Relaxed structures: Pt3O4

In Pt3O4, a fraction x of the O atoms was replaced by S. Every composition used one cell of 14 atoms with 8 of these sites, and the atoms and the lattice relaxed.

Pt3SO3 (R-3c), unstable to distortion according to a learned potential, relaxed in PBEsol (VASP):
{"group": "R-3c", "cell": {"a": 8.347, "c": 9.688}, "sites": [["O", "18e", 0, 0.494, 0.25], ["Pt", "18e", 0, 0.2609, 0.75], ["S", "6a", 0, 0, 0.25]]}

Pt3S2O2 (P4232), unstable to distortion according to a learned potential, relaxed in PBEsol (VASP):
{"group": "P4_232", "cell": {"a": 6.094}, "sites": [["O", "4c", 0.25, 0.25, 0.75], ["Pt", "6e", 0, 0.5, 0.25], ["S", "4b", 0.25, 0.25, 0.25]]}

Pt6S7O (R32), unstable to distortion according to a learned potential, relaxed in PBEsol (VASP):
{"group": "R32", "cell": {"a": 8.903, "c": 11.211}, "sites": [["O", "3a", 0, 0, 0], ["Pt", "9d", 0, 0.2335, 0], ["Pt", "9e", 0, 0.748, 0.5], ["S", "3b", 0, 0, 0.5], ["S", "9d", 0, 0.4903, 0], ["S", "9e", 0, 0.4961, 0.5]]}

Pt3S4 (Pm-3n), unstable to distortion according to a learned potential, relaxed in PBEsol (VASP):
{"group": "Pm-3n", "cell": {"a": 6.465}, "sites": [["Pt", "6c", 0, 0.5, 0.25], ["S", "8e", 0.25, 0.25, 0.25]]}
